Relaxed structures from a DFT study of Al on Ta's site in Ta3N5 (Cmcm)

They can include metastable forms and reference structures, such as a clean host or a free molecule. Learned potentials proposed many of the starting structures, and made any amorphous part.

A periodic cell (AlN50Ta29, charge +1, atomic moments summing to 0.7 μB), relaxed in r2SCAN:
80
Lattice="0 -10.2616 0 0 0 10.2984 -9.6807 -5.1308 0" pbc="T T T"
Ta -7.724 -11.667 0.628
Ta -3.877 -11.637 0.636
Ta -5.794 -6.51 0.639
Ta -1.944 -6.534 0.63
N -9.679 -12.27 0.742
Ta -9.675 -6.506 0.664
N -5.81 -12.254 0.77
N -7.742 -7.111 0.76
N -3.867 -7.122 0.768
N -1.939 -1.98 0.762
N -7.716 -9.815 1.242
N -3.855 -9.794 1.244
N 0 -9.789 1.2
N -5.825 -4.664 1.243
N -1.974 -4.681 1.243
N -0.001 -2.494 2.504
N -7.755 -12.683 2.582
Ta -7.688 -8.298 2.554
Ta -3.865 -8.264 2.591
Ta -0.008 -8.23 2.554
N -5.787 -7.6 2.566
N -1.927 -7.545 2.579
Ta -2.01 -3.164 2.556
Ta -5.837 -3.135 2.595
N -3.897 -2.467 2.574
N 0 -9.925 3.824
N -3.851 -9.786 3.942
N -5.834 -4.657 3.944
N -1.91 -4.656 3.95
N -7.754 -9.789 3.95
N -5.813 -12.232 4.398
N -0.001 -7.179 4.417
N -7.715 -7.141 4.352
N -3.868 -7.1 4.391
Ta -9.678 -6.733 4.371
N -1.963 -2.006 4.358
Ta -7.742 -11.65 4.567
Ta -3.877 -11.638 4.551
Ta -5.799 -6.506 4.559
Ta -1.935 -6.516 4.562
N -0.003 -10.048 5.179
Ta -7.72 -8.878 5.778
Ta -3.815 -8.889 5.782
Ta -5.863 -3.755 5.788
Ta -1.959 -3.746 5.778
Al 0 -8.382 5.95
N -5.8 -8.298 5.929
N -3.873 -3.172 5.927
N -7.742 -13.376 5.958
N -1.938 -8.243 5.96
N -9.674 -8.113 5.963
N -3.838 -10.753 6.385
N -7.775 -10.715 6.4
N -5.836 -5.622 6.387
N -1.917 -5.583 6.399
N -5.789 -12.967 7.748
Ta -7.694 -12.274 7.734
Ta -3.866 -12.28 7.735
Ta -5.797 -7.152 7.738
Ta -1.971 -7.141 7.733
N -9.679 -12.908 7.76
N -7.725 -7.854 7.777
N -3.886 -7.834 7.759
N -1.949 -2.711 7.769
Ta -9.675 -7.303 7.947
N -9.679 -5.64 8.969
N -7.678 -10.755 9.094
N -3.876 -10.76 9.092
N -5.803 -5.631 9.092
N -1.988 -5.622 9.094
N -7.743 -13.435 9.54
N -1.933 -8.305 9.542
Ta -0.003 -8.878 9.624
N -5.786 -8.309 9.569
N -3.892 -3.179 9.563
N 0.001 -3.24 9.569
Ta -7.67 -8.927 9.701
Ta -3.863 -8.909 9.694
Ta -5.822 -3.783 9.695
Ta -2.015 -3.796 9.707

A periodic cell (AlN100Ta59, charge -2), relaxed in r2SCAN:
160
Lattice="5.8084 -5.1308 10.2984 5.8084 -5.1308 -10.2984 13.553 5.1308 0" pbc="T T T"
Ta 15.487 -1.362 -9.684
N 13.552 -1.966 -9.541
N 5.804 -4.649 -9.077
Ta 9.672 -3.109 -7.724
Ta 13.551 -3.105 -7.726
N 11.615 -2.423 -7.726
N 15.489 -2.425 -7.725
N 9.663 -4.646 -6.382
N 13.544 -4.646 -6.377
N 15.508 0.484 -6.38
N 5.808 -4.597 -6.348
N 9.674 -1.979 -5.907
N 13.552 -1.967 -5.91
N 17.43 -1.957 -5.913
N 21.289 -1.957 -5.913
Ta 9.671 -6.489 -5.766
Ta 11.608 -1.378 -5.762
Ta 15.496 -1.36 -5.764
Ta 7.715 -1.394 -5.749
Ta 19.36 -1.28 -5.731
Al 5.81 -3.772 -4.51
Ta 9.613 -3.751 -4.533
Ta 13.539 -3.755 -4.532
Ta 17.432 -3.747 -4.532
Ta 15.562 1.381 -4.532
N 3.932 -3.172 -4.398
N 7.69 -3.171 -4.399
N 11.602 -3.159 -4.392
N 15.486 -3.16 -4.391
N 19.361 -3.163 -4.392
N 13.57 1.968 -4.39
N 9.654 -5.61 -3.926
N 13.547 -5.61 -3.925
N 7.753 -0.486 -3.91
N 11.619 -0.481 -3.921
N 15.516 -0.48 -3.925
N 19.365 -0.461 -3.909
N 11.616 -7.827 -2.577
Ta 9.678 -7.141 -2.577
Ta 13.555 -7.149 -2.574
N 9.672 -2.713 -2.583
N 13.553 -2.701 -2.578
N 17.429 -2.687 -2.578
N 21.295 -2.688 -2.578
Ta 3.91 -2.049 -2.597
Ta 7.72 -2.048 -2.598
Ta 11.612 -2.03 -2.585
Ta 15.498 -2.013 -2.581
Ta 19.365 -1.946 -2.637
N 11.623 2.431 -2.576
N 15.504 2.418 -2.582
Ta 13.57 3.103 -2.581
N 5.813 -2.708 -2.538
N 9.684 -5.61 -1.225
N 13.558 -5.612 -1.228
N 17.431 -5.608 -1.229
N 21.296 -5.61 -1.228
N 3.886 -0.488 -1.226
N 7.738 -0.487 -1.225
N 11.613 -0.486 -1.229
N 15.489 -0.481 -1.226
N 19.364 -0.477 -1.207
N 9.677 -8.29 -0.764
N 13.555 -8.294 -0.764
N 3.872 -3.161 -0.753
N 7.752 -3.16 -0.752
N 11.618 -3.159 -0.763
N 15.492 -3.156 -0.763
N 19.361 -3.154 -0.751
N 9.682 1.969 -0.765
N 13.556 1.967 -0.765
Ta 11.613 -8.892 -0.61
Ta 5.812 -3.752 -0.639
Ta 9.68 -3.761 -0.617
Ta 13.558 -3.761 -0.619
Ta 17.443 -3.749 -0.627
Ta 21.28 -3.749 -0.626
Ta 7.745 1.361 -0.625
Ta 11.619 1.365 -0.619
Ta 15.494 1.371 -0.617
Ta 9.693 -6.507 0.623
Ta 13.542 -6.507 0.623
Ta 17.422 -6.494 0.614
Ta 3.874 -1.367 0.612
Ta 7.749 -1.368 0.612
Ta 11.619 -1.365 0.618
Ta 15.489 -1.364 0.619
Ta 19.365 -1.357 0.618
Ta 13.553 3.766 0.621
N 11.617 -7.096 0.747
N 15.49 -7.099 0.756
N 5.811 -1.964 0.765
N 9.685 -1.967 0.766
N 13.554 -1.97 0.763
N 17.425 -1.966 0.765
N 21.298 -1.968 0.761
N 11.614 3.162 0.756
N 15.49 3.163 0.76
N 9.684 -4.651 1.225
N 13.551 -4.65 1.224
N 5.808 -4.643 1.239
N 17.425 -4.644 1.224
N 21.294 -4.645 1.223
N 3.87 0.485 1.224
N 7.75 0.487 1.225
N 11.623 0.487 1.226
N 15.484 0.486 1.227
Ta 11.614 -8.268 2.633
N 9.681 -7.56 2.573
N 13.554 -7.559 2.571
Ta 5.803 -3.115 2.572
Ta 9.677 -3.121 2.583
Ta 13.551 -3.123 2.583
Ta 17.424 -3.113 2.575
Ta 21.302 -3.112 2.576
N 3.87 -2.43 2.577
N 7.746 -2.432 2.578
N 11.618 -2.434 2.576
N 15.488 -2.431 2.577
N 19.362 -2.433 2.582
Ta 11.625 2.032 2.581
Ta 15.474 2.032 2.582
N 13.551 2.704 2.563
N 5.814 -4.651 3.93
N 17.425 -4.65 3.926
N 9.674 -4.648 3.93
N 13.561 -4.649 3.93
N 11.617 0.487 3.923
N 15.489 0.487 3.924
N 11.618 -7.041 4.361
N 5.804 -1.966 4.392
N 9.681 -1.962 4.389
N 13.555 -1.962 4.389
N 17.43 -1.968 4.391
N 21.307 -1.98 4.393
Ta 7.739 -1.367 4.531
Ta 11.617 -1.365 4.531
Ta 15.492 -1.364 4.533
Ta 19.374 -1.377 4.538
Ta 9.711 -6.523 4.55
Ta 5.81 -3.762 5.767
Ta 9.684 -3.776 5.76
Ta 13.561 -3.775 5.76
Ta 17.444 -3.759 5.767
Ta 15.481 1.382 5.768
N 3.873 -3.161 5.908
N 7.749 -3.161 5.91
N 11.621 -3.165 5.91
N 15.495 -3.161 5.91
N 9.684 -5.617 6.389
N 11.619 -0.476 6.37
N 15.492 -0.477 6.372
N 19.372 -0.483 6.379
N 9.684 -2.694 7.722
N 13.557 -2.695 7.722
Ta 11.623 -2.015 7.72
Ta 15.496 -2.016 7.721
N 19.367 -0.484 9.068
N 11.619 -3.159 9.533
Ta 9.683 -3.771 9.674

A periodic cell (AlN100Ta59), relaxed in r2SCAN:
160
Lattice="5.8084 -5.1308 10.2984 5.8084 -5.1308 -10.2984 13.553 5.1308 0" pbc="T T T"
Ta 15.483 -1.373 -9.692
N 13.543 -1.954 -9.557
N 5.819 -4.65 -9.069
N 15.469 -2.427 -7.76
Ta 9.666 -3.106 -7.729
Ta 13.537 -3.105 -7.74
N 11.609 -2.412 -7.735
N 5.809 -4.729 -6.453
N 9.659 -4.636 -6.386
N 13.538 -4.634 -6.39
N 15.501 0.498 -6.391
N 17.388 -2.014 -5.96
N 21.336 -2.015 -5.962
N 5.805 -2.008 -5.871
N 9.685 -1.954 -5.92
N 13.556 -1.958 -5.924
Ta 19.361 -1.513 -5.917
Ta 9.679 -6.483 -5.779
Ta 7.754 -1.37 -5.765
Ta 11.62 -1.356 -5.777
Ta 15.489 -1.352 -5.78
N 5.806 -4.969 -5.004
Ta 17.417 -3.722 -4.55
Ta 9.632 -3.735 -4.537
Ta 13.536 -3.747 -4.547
Ta 15.536 1.395 -4.541
Al 5.807 -3.268 -4.382
N 15.493 -3.162 -4.395
N 3.856 -3.08 -4.37
N 7.757 -3.082 -4.37
N 11.609 -3.143 -4.406
N 19.363 -2.967 -4.353
N 13.561 1.992 -4.403
N 9.659 -5.606 -3.942
N 13.539 -5.599 -3.941
N 11.626 -0.465 -3.938
N 15.519 -0.474 -3.942
N 7.775 -0.441 -3.922
N 11.62 -7.827 -2.589
Ta 9.699 -7.13 -2.581
Ta 13.555 -7.132 -2.589
N 9.704 -2.69 -2.573
N 13.554 -2.695 -2.59
N 17.405 -2.697 -2.558
N 21.323 -2.697 -2.557
N 5.809 -2.624 -2.575
Ta 3.834 -1.994 -2.593
Ta 7.79 -1.995 -2.593
Ta 11.627 -2.005 -2.597
Ta 15.481 -2.003 -2.589
N 11.613 2.441 -2.59
N 15.466 2.44 -2.571
Ta 13.545 3.126 -2.591
Ta 19.366 -2.142 -2.377
N 19.365 -0.487 -1.354
N 9.698 -5.609 -1.231
N 13.541 -5.607 -1.238
N 17.386 -5.607 -1.235
N 21.33 -5.604 -1.24
N 3.853 -0.461 -1.232
N 7.774 -0.461 -1.229
N 11.623 -0.476 -1.243
N 15.471 -0.481 -1.237
N 9.708 -8.287 -0.759
N 13.557 -8.273 -0.772
N 3.868 -3.16 -0.791
N 7.754 -3.156 -0.788
N 15.465 -3.159 -0.763
N 19.363 -3.22 -0.758
N 11.617 -3.149 -0.771
N 9.676 1.988 -0.778
N 13.545 1.974 -0.773
Ta 5.811 -3.724 -0.701
Ta 11.641 -8.885 -0.609
Ta 9.683 -3.758 -0.629
Ta 13.531 -3.767 -0.626
Ta 17.353 -3.78 -0.61
Ta 21.375 -3.776 -0.609
Ta 7.743 1.386 -0.634
Ta 11.612 1.375 -0.644
Ta 15.485 1.376 -0.643
Ta 9.696 -6.487 0.631
Ta 13.543 -6.495 0.625
Ta 17.413 -6.506 0.614
Ta 3.88 -1.353 0.594
Ta 7.748 -1.355 0.598
Ta 11.612 -1.37 0.6
Ta 15.481 -1.367 0.608
Ta 19.366 -1.359 0.646
Ta 13.554 3.766 0.596
N 15.482 -7.098 0.75
N 5.816 -1.989 0.704
N 9.678 -1.964 0.747
N 17.427 -1.962 0.732
N 21.3 -1.961 0.731
N 11.612 3.169 0.736
N 15.498 3.168 0.73
N 11.62 -7.102 0.763
N 13.549 -1.957 0.753
N 5.813 -4.644 1.155
N 9.682 -4.635 1.218
N 13.542 -4.637 1.215
N 17.401 -4.646 1.221
N 21.317 -4.647 1.219
N 3.887 0.491 1.217
N 7.724 0.495 1.214
N 11.584 0.483 1.201
N 15.514 0.482 1.205
Ta 5.814 -3.112 2.547
N 3.896 -2.429 2.531
N 19.364 -2.397 2.532
Ta 11.58 2.011 2.527
Ta 15.526 2.013 2.526
N 13.555 2.654 2.493
Ta 11.617 -8.267 2.612
N 9.674 -7.517 2.565
N 13.557 -7.519 2.569
Ta 9.679 -3.1 2.57
Ta 13.544 -3.105 2.569
Ta 17.416 -3.099 2.561
Ta 21.311 -3.102 2.564
N 7.74 -2.419 2.555
N 11.614 -2.42 2.564
N 15.49 -2.423 2.559
N 5.81 -4.639 3.893
N 9.689 -4.632 3.915
N 13.54 -4.634 3.916
N 17.437 -4.631 3.908
N 11.626 0.496 3.913
N 15.488 0.494 3.913
N 5.802 -1.965 4.359
N 17.426 -1.954 4.366
N 21.289 -1.958 4.367
N 9.678 -1.935 4.369
N 13.554 -1.942 4.366
Ta 9.668 -6.5 4.532
Ta 7.74 -1.354 4.516
Ta 19.357 -1.357 4.527
Ta 11.619 -1.346 4.524
Ta 15.483 -1.347 4.525
Ta 5.812 -3.745 5.742
Ta 9.68 -3.746 5.746
Ta 13.557 -3.746 5.746
Ta 15.499 1.409 5.748
Ta 17.439 -3.746 5.751
N 3.869 -3.161 5.904
N 7.742 -3.143 5.889
N 11.617 -3.14 5.894
N 15.495 -3.14 5.894
N 9.654 -5.573 6.375
N 11.658 -0.45 6.367
N 15.449 -0.452 6.364
N 19.359 -0.464 6.356
N 9.678 -2.675 7.71
N 13.551 -2.673 7.711
Ta 11.616 -2.002 7.702
Ta 15.485 -2.003 7.702
N 19.367 -0.471 9.06
N 11.615 -3.144 9.52
Ta 9.682 -3.745 9.67

A periodic cell (AlN100Ta59, charge +2), relaxed in r2SCAN:
160
Lattice="5.8084 -5.1308 10.2984 5.8084 -5.1308 -10.2984 13.553 5.1308 0" pbc="T T T"
Ta 15.489 -1.38 -9.684
N 13.553 -1.966 -9.542
N 5.823 -4.627 -9.039
Ta 9.683 -3.116 -7.726
Ta 13.53 -3.124 -7.728
N 11.61 -2.426 -7.727
N 15.467 -2.447 -7.738
N 5.805 -4.81 -6.417
N 9.658 -4.644 -6.378
N 13.543 -4.645 -6.377
N 15.501 0.491 -6.384
Ta 19.362 -1.686 -5.955
N 5.807 -2.034 -5.907
N 9.676 -1.968 -5.915
N 13.545 -1.966 -5.915
N 17.395 -1.97 -5.939
N 21.334 -1.973 -5.943
Ta 9.706 -6.489 -5.769
Ta 7.756 -1.372 -5.762
Ta 11.612 -1.364 -5.766
Ta 15.465 -1.358 -5.771
N 5.811 -4.87 -5.155
Ta 13.53 -3.76 -4.535
Ta 17.396 -3.754 -4.514
Ta 9.632 -3.746 -4.53
Ta 15.539 1.383 -4.535
Al 5.809 -3.176 -4.354
N 11.606 -3.152 -4.396
N 15.486 -3.165 -4.39
N 3.878 -3.129 -4.359
N 7.737 -3.127 -4.358
N 19.366 -3.006 -4.351
N 13.565 1.984 -4.391
N 9.675 -5.616 -3.933
N 13.542 -5.612 -3.93
N 7.773 -0.463 -3.926
N 11.623 -0.473 -3.93
N 15.508 -0.482 -3.935
N 11.627 -7.841 -2.576
Ta 9.702 -7.138 -2.575
Ta 13.567 -7.143 -2.586
N 9.702 -2.694 -2.569
N 13.553 -2.703 -2.581
N 17.404 -2.702 -2.554
N 21.327 -2.703 -2.552
N 5.808 -2.615 -2.552
Ta 3.824 -2 -2.566
Ta 7.8 -1.995 -2.567
Ta 11.63 -2.008 -2.593
Ta 15.477 -2.006 -2.58
N 11.619 2.425 -2.576
N 15.468 2.429 -2.564
Ta 13.545 3.114 -2.586
Ta 19.365 -2.168 -2.36
N 19.36 -0.5 -1.354
N 9.683 -5.609 -1.229
N 13.564 -5.607 -1.234
N 17.396 -5.619 -1.226
N 21.338 -5.618 -1.229
N 3.844 -0.471 -1.223
N 7.784 -0.47 -1.22
N 11.636 -0.479 -1.234
N 15.463 -0.483 -1.229
N 9.712 -8.294 -0.751
N 13.561 -8.28 -0.761
N 3.865 -3.165 -0.776
N 7.751 -3.163 -0.778
N 11.616 -3.152 -0.764
N 15.47 -3.16 -0.756
N 9.684 1.981 -0.762
Ta 5.809 -3.733 -0.695
N 19.365 -3.237 -0.747
N 13.55 1.984 -0.747
Ta 11.646 -8.89 -0.64
Ta 9.682 -3.752 -0.623
Ta 13.535 -3.76 -0.622
Ta 17.355 -3.793 -0.598
Ta 21.378 -3.791 -0.603
Ta 7.75 1.376 -0.621
Ta 11.62 1.368 -0.637
Ta 15.482 1.37 -0.633
Ta 9.657 -6.473 0.609
Ta 13.586 -6.48 0.602
Ta 17.429 -6.511 0.62
Ta 3.884 -1.36 0.606
Ta 7.747 -1.366 0.612
Ta 11.613 -1.384 0.602
Ta 15.484 -1.381 0.611
Ta 13.558 3.769 0.615
N 11.622 -7.066 0.748
N 5.816 -2 0.716
N 17.427 -1.975 0.739
N 21.291 -1.968 0.733
Ta 19.356 -1.366 0.65
N 15.495 -7.105 0.754
N 9.68 -1.977 0.754
N 13.551 -1.967 0.759
N 11.621 3.167 0.768
N 15.496 3.167 0.763
N 5.813 -4.654 1.16
N 17.402 -4.655 1.23
N 21.319 -4.654 1.226
N 9.669 -4.642 1.224
N 13.558 -4.642 1.221
N 3.896 0.483 1.224
N 7.722 0.482 1.224
N 11.569 0.47 1.211
N 15.537 0.471 1.214
Ta 11.62 -8.146 2.472
N 3.906 -2.448 2.549
N 19.363 -2.407 2.54
Ta 11.543 1.966 2.53
Ta 15.57 1.972 2.529
N 13.557 2.59 2.522
N 9.675 -7.548 2.558
N 13.56 -7.547 2.565
Ta 5.831 -3.131 2.553
Ta 9.684 -3.108 2.579
Ta 13.549 -3.11 2.578
Ta 17.416 -3.112 2.572
Ta 21.296 -3.11 2.566
N 7.747 -2.429 2.563
N 11.619 -2.422 2.574
N 15.492 -2.422 2.57
N 5.824 -4.653 3.906
N 9.701 -4.647 3.918
N 13.54 -4.644 3.919
N 17.431 -4.641 3.918
N 11.609 0.492 3.942
N 15.511 0.491 3.942
N 5.815 -1.978 4.367
N 9.682 -1.957 4.382
N 13.558 -1.955 4.38
N 17.433 -1.965 4.377
N 21.299 -1.972 4.372
Ta 9.671 -6.505 4.535
Ta 7.748 -1.364 4.526
Ta 11.622 -1.365 4.531
Ta 15.49 -1.366 4.532
Ta 19.363 -1.371 4.54
Ta 5.824 -3.761 5.748
Ta 9.687 -3.758 5.756
Ta 13.561 -3.755 5.757
Ta 17.441 -3.754 5.758
Ta 15.522 1.377 5.782
N 3.88 -3.165 5.911
N 7.749 -3.155 5.901
N 11.622 -3.148 5.903
N 15.499 -3.143 5.902
N 9.657 -5.599 6.37
N 11.647 -0.466 6.384
N 15.464 -0.465 6.383
N 19.362 -0.477 6.373
N 9.684 -2.697 7.718
N 13.557 -2.694 7.721
Ta 11.622 -2.021 7.719
Ta 15.49 -2.023 7.717
N 19.371 -0.481 9.089
N 11.622 -3.156 9.532
Ta 9.688 -3.753 9.675

A periodic cell (AlN100Ta59, charge -1, atomic moments summing to 0.8 μB), relaxed in r2SCAN:
160
Lattice="5.8084 -5.1308 10.2984 5.8084 -5.1308 -10.2984 13.553 5.1308 0" pbc="T T T"
Ta 15.484 -1.363 -9.684
N 13.55 -1.968 -9.54
N 5.802 -4.651 -9.07
Ta 9.673 -3.11 -7.723
Ta 13.547 -3.106 -7.725
N 11.613 -2.422 -7.725
N 15.486 -2.424 -7.725
N 5.81 -4.604 -6.351
N 9.664 -4.646 -6.381
N 13.544 -4.646 -6.377
N 15.504 0.484 -6.381
N 9.671 -1.98 -5.905
N 13.55 -1.969 -5.909
N 17.425 -1.96 -5.911
N 21.291 -1.96 -5.912
Ta 9.671 -6.489 -5.766
Ta 7.717 -1.396 -5.75
Ta 11.608 -1.377 -5.762
Ta 15.492 -1.361 -5.765
Ta 19.358 -1.297 -5.734
Al 5.81 -3.761 -4.486
Ta 13.536 -3.756 -4.532
Ta 9.613 -3.75 -4.531
Ta 17.426 -3.747 -4.531
Ta 15.559 1.381 -4.53
N 3.928 -3.171 -4.396
N 7.691 -3.172 -4.396
N 11.602 -3.157 -4.391
N 15.485 -3.161 -4.39
N 19.36 -3.145 -4.395
N 13.568 1.972 -4.388
N 9.657 -5.61 -3.925
N 13.542 -5.611 -3.924
N 7.751 -0.486 -3.909
N 11.618 -0.48 -3.921
N 15.51 -0.479 -3.925
N 19.359 -0.447 -3.907
N 11.616 -7.836 -2.573
Ta 9.677 -7.141 -2.577
Ta 13.556 -7.149 -2.573
N 9.672 -2.714 -2.582
N 13.551 -2.702 -2.577
N 17.426 -2.688 -2.578
N 21.294 -2.689 -2.578
Ta 3.903 -2.045 -2.596
Ta 7.723 -2.045 -2.597
Ta 11.611 -2.029 -2.586
Ta 15.493 -2.011 -2.581
Ta 19.361 -1.945 -2.631
N 11.62 2.431 -2.576
N 15.5 2.417 -2.581
Ta 13.565 3.106 -2.581
N 5.811 -2.713 -2.54
N 9.682 -5.609 -1.225
N 13.555 -5.611 -1.228
N 17.426 -5.607 -1.229
N 21.293 -5.609 -1.229
N 3.884 -0.486 -1.225
N 7.738 -0.486 -1.224
N 11.61 -0.484 -1.229
N 15.487 -0.48 -1.225
N 19.362 -0.468 -1.214
N 9.674 -8.289 -0.764
N 13.555 -8.292 -0.762
N 3.867 -3.159 -0.752
N 7.752 -3.157 -0.75
N 11.617 -3.155 -0.762
N 15.491 -3.155 -0.762
N 19.359 -3.145 -0.76
N 9.681 1.971 -0.764
N 13.554 1.974 -0.764
Ta 11.613 -8.884 -0.61
Ta 9.68 -3.757 -0.616
Ta 13.555 -3.76 -0.619
Ta 5.811 -3.739 -0.643
Ta 17.435 -3.75 -0.626
Ta 21.282 -3.748 -0.626
Ta 7.743 1.361 -0.623
Ta 11.616 1.367 -0.62
Ta 15.492 1.373 -0.617
Ta 9.69 -6.506 0.622
Ta 13.545 -6.505 0.622
Ta 17.422 -6.493 0.614
Ta 3.872 -1.368 0.613
Ta 7.749 -1.368 0.614
Ta 11.617 -1.364 0.617
Ta 15.485 -1.364 0.619
Ta 19.361 -1.363 0.621
Ta 13.549 3.761 0.618
N 11.616 -7.1 0.75
N 15.489 -7.098 0.757
N 5.809 -1.968 0.764
N 9.684 -1.967 0.767
N 13.552 -1.971 0.763
N 17.422 -1.966 0.763
N 21.297 -1.968 0.759
N 11.611 3.162 0.757
N 15.488 3.162 0.762
N 9.685 -4.651 1.226
N 5.807 -4.646 1.236
N 13.551 -4.65 1.225
N 17.43 -4.642 1.224
N 21.285 -4.643 1.222
N 3.872 0.484 1.225
N 7.746 0.486 1.226
N 11.625 0.489 1.227
N 15.48 0.487 1.229
Ta 11.614 -8.266 2.628
N 9.677 -7.555 2.572
N 13.553 -7.554 2.571
Ta 5.804 -3.117 2.572
Ta 9.677 -3.121 2.582
Ta 13.547 -3.122 2.582
Ta 17.42 -3.112 2.575
Ta 21.3 -3.111 2.576
N 3.869 -2.429 2.577
N 7.744 -2.433 2.578
N 11.617 -2.432 2.577
N 15.487 -2.429 2.577
N 19.36 -2.421 2.577
Ta 11.618 2.033 2.582
Ta 15.477 2.033 2.582
N 13.548 2.724 2.572
N 5.812 -4.653 3.929
N 13.555 -4.651 3.932
N 9.68 -4.65 3.931
N 17.424 -4.649 3.925
N 11.617 0.489 3.923
N 15.485 0.488 3.924
N 11.614 -7.062 4.366
N 5.803 -1.97 4.391
N 9.679 -1.962 4.389
N 13.554 -1.964 4.389
N 17.427 -1.968 4.391
N 21.304 -1.98 4.394
Ta 9.704 -6.526 4.547
Ta 7.739 -1.367 4.531
Ta 11.617 -1.364 4.532
Ta 15.489 -1.366 4.533
Ta 19.369 -1.38 4.541
Ta 5.81 -3.757 5.765
Ta 9.684 -3.773 5.762
Ta 13.558 -3.773 5.762
Ta 17.44 -3.759 5.767
Ta 15.484 1.383 5.768
N 3.871 -3.161 5.91
N 7.748 -3.16 5.91
N 11.619 -3.163 5.91
N 15.494 -3.16 5.909
N 9.676 -5.617 6.388
N 11.621 -0.475 6.371
N 15.487 -0.475 6.373
N 19.37 -0.479 6.381
N 9.683 -2.696 7.722
N 13.556 -2.697 7.722
Ta 11.623 -2.015 7.721
Ta 15.492 -2.015 7.721
N 19.364 -0.478 9.07
N 11.618 -3.157 9.534
Ta 9.682 -3.768 9.676

A periodic cell (AlN100Ta59, charge +1, atomic moments summing to 0.7 μB), relaxed in r2SCAN:
160
Lattice="5.8084 -5.1308 10.2984 5.8084 -5.1308 -10.2984 13.553 5.1308 0" pbc="T T T"
Ta 15.486 -1.377 -9.688
N 13.547 -1.961 -9.548
N 5.82 -4.642 -9.058
Ta 9.674 -3.111 -7.728
Ta 13.533 -3.116 -7.734
N 11.609 -2.422 -7.73
N 15.47 -2.439 -7.749
N 5.81 -4.775 -6.45
N 9.657 -4.641 -6.382
N 13.541 -4.64 -6.382
N 15.503 0.493 -6.387
N 17.396 -1.999 -5.953
N 21.331 -2.001 -5.955
Ta 19.362 -1.591 -5.951
N 5.807 -2.03 -5.886
N 9.68 -1.961 -5.919
N 13.553 -1.961 -5.919
Ta 9.691 -6.488 -5.776
Ta 7.755 -1.373 -5.758
Ta 11.617 -1.361 -5.77
Ta 15.479 -1.357 -5.776
N 5.808 -4.911 -5.097
Ta 13.535 -3.754 -4.54
Ta 9.633 -3.741 -4.533
Ta 17.411 -3.736 -4.532
Ta 15.538 1.388 -4.537
Al 5.809 -3.231 -4.364
N 15.493 -3.164 -4.394
N 3.864 -3.099 -4.361
N 7.752 -3.099 -4.36
N 11.609 -3.148 -4.401
N 19.365 -2.973 -4.352
N 13.564 1.988 -4.397
N 9.663 -5.612 -3.937
N 13.542 -5.606 -3.935
N 7.772 -0.451 -3.921
N 11.626 -0.47 -3.933
N 15.518 -0.479 -3.939
N 11.622 -7.835 -2.584
Ta 9.701 -7.136 -2.578
Ta 13.56 -7.139 -2.587
N 9.705 -2.693 -2.569
N 13.555 -2.7 -2.586
N 17.406 -2.703 -2.554
N 21.325 -2.703 -2.552
N 5.809 -2.622 -2.562
Ta 3.829 -1.999 -2.579
Ta 7.796 -1.997 -2.579
Ta 11.629 -2.008 -2.594
Ta 15.481 -2.007 -2.585
N 11.616 2.432 -2.582
N 15.467 2.434 -2.565
Ta 13.545 3.119 -2.586
Ta 19.366 -2.157 -2.367
N 19.364 -0.494 -1.354
N 9.694 -5.612 -1.229
N 13.549 -5.61 -1.234
N 17.39 -5.614 -1.229
N 21.335 -5.612 -1.234
N 3.848 -0.467 -1.227
N 7.779 -0.466 -1.223
N 11.628 -0.479 -1.238
N 15.469 -0.484 -1.233
N 9.71 -8.292 -0.754
N 13.559 -8.278 -0.767
N 3.867 -3.163 -0.782
N 7.753 -3.161 -0.782
N 11.617 -3.152 -0.767
N 15.468 -3.161 -0.758
N 9.68 1.984 -0.77
N 13.547 1.975 -0.76
Ta 5.81 -3.729 -0.696
N 19.365 -3.231 -0.75
Ta 11.643 -8.89 -0.622
Ta 9.684 -3.757 -0.625
Ta 13.533 -3.766 -0.623
Ta 17.354 -3.788 -0.602
Ta 21.377 -3.785 -0.605
Ta 7.746 1.38 -0.627
Ta 11.615 1.37 -0.64
Ta 15.483 1.371 -0.638
Ta 9.682 -6.482 0.621
Ta 13.561 -6.49 0.615
Ta 17.42 -6.51 0.618
Ta 3.882 -1.357 0.6
Ta 7.749 -1.361 0.606
Ta 11.613 -1.378 0.602
Ta 15.483 -1.376 0.61
Ta 19.362 -1.366 0.648
Ta 13.556 3.766 0.606
N 5.816 -1.996 0.711
N 17.428 -1.97 0.737
N 21.299 -1.966 0.734
N 15.498 3.167 0.745
N 11.621 -7.093 0.761
N 15.486 -7.102 0.754
N 9.679 -1.972 0.752
N 13.55 -1.964 0.757
N 11.616 3.166 0.75
N 5.814 -4.652 1.158
N 17.401 -4.652 1.227
N 21.319 -4.652 1.224
N 9.679 -4.64 1.222
N 13.548 -4.641 1.219
N 3.892 0.486 1.222
N 7.724 0.487 1.22
N 11.579 0.475 1.207
N 15.523 0.474 1.21
Ta 11.619 -8.21 2.548
N 3.899 -2.441 2.54
N 19.364 -2.405 2.537
Ta 11.561 1.987 2.527
Ta 15.549 1.991 2.526
N 13.556 2.63 2.504
N 9.68 -7.536 2.564
N 13.555 -7.536 2.569
Ta 5.823 -3.124 2.55
Ta 9.682 -3.106 2.576
Ta 13.547 -3.109 2.575
Ta 17.416 -3.107 2.568
Ta 21.305 -3.106 2.565
N 7.744 -2.426 2.56
N 11.617 -2.423 2.57
N 15.491 -2.425 2.566
N 5.816 -4.647 3.9
N 9.696 -4.641 3.918
N 13.539 -4.64 3.919
N 17.434 -4.637 3.914
N 11.62 0.493 3.927
N 15.497 0.492 3.926
N 5.807 -1.97 4.363
N 17.43 -1.96 4.372
N 21.296 -1.965 4.368
N 9.68 -1.946 4.376
N 13.556 -1.948 4.373
Ta 9.67 -6.504 4.539
Ta 7.744 -1.36 4.521
Ta 11.62 -1.356 4.528
Ta 15.486 -1.357 4.529
Ta 19.361 -1.365 4.534
Ta 5.817 -3.754 5.746
Ta 9.684 -3.752 5.751
Ta 13.559 -3.75 5.752
Ta 17.44 -3.75 5.755
Ta 15.507 1.395 5.765
N 3.872 -3.164 5.906
N 7.744 -3.15 5.894
N 11.619 -3.143 5.899
N 15.497 -3.142 5.898
N 9.658 -5.584 6.375
N 11.658 -0.457 6.376
N 15.453 -0.457 6.374
N 19.36 -0.471 6.365
N 9.68 -2.686 7.715
N 13.554 -2.683 7.717
Ta 11.62 -2.011 7.71
Ta 15.487 -2.013 7.709
N 19.369 -0.477 9.073
N 11.618 -3.151 9.527
Ta 9.685 -3.75 9.673
